Relaxed structures: Hg2SnGeAs3P

In Hg2SnGeAs3P, every As atom was replaced by Sb or Bi. Each began in the structure of Hg2SnGeAs3P, and the atoms and the lattice relaxed within its symmetry.

Hg2SnGeBi3P (P1), relaxed in PBEsol (VASP):
8
Lattice="-3.4031 3.0321 6.1278 3.0535 -3.2116 6.0442 3.486 3.2911 -6.22" pbc="T T T"
Bi 1.474 1.289 -1.555
Sn 3.155 3.171 -0.061
Hg 4.138 0.349 2.862
Ge -0.121 3.106 2.879
Bi 1.408 1.224 4.198
Hg 2.606 2.894 6.175
P 1.557 -1.338 7.413
Bi -1.847 1.661 7.982

Hg2SnGeSb3P (P1), held on the lattice of Hg2SnGeAs3P, relaxed in r2SCAN (VASP):
8
Lattice="-3.0257 3.0067 5.8286 2.971 -3.013 5.8038 3.0162 3.0035 -5.8318" pbc="T T T"
Sb 1.629 1.033 -1.291
Hg 5.228 0.258 -0.002
Sn 2.89 3.069 0.033
Hg 3.59 -0.227 2.754
Ge 0.161 2.907 2.81
Sb 1.642 1.274 4.157
Sb -1.719 1.798 7.276
P 1.423 -1.133 7.452

Hg2SnGeSb3P (P1), held on the lattice of Hg2SnGeAs3P, relaxed in PBEsol (VASP):
8
Lattice="-3.0095 2.9906 5.8288 2.9538 -2.997 5.8033 2.9984 2.9859 -5.8321" pbc="T T T"
Sb 1.641 0.92 -1.241
Hg 5.057 0.316 -0.037
Sn 2.819 3.089 0.018
Hg 3.669 -0.317 2.733
Ge 0.232 2.883 2.784
Sb 1.707 1.212 4.151
Sb -1.738 1.906 7.273
P 1.365 -1.085 7.507
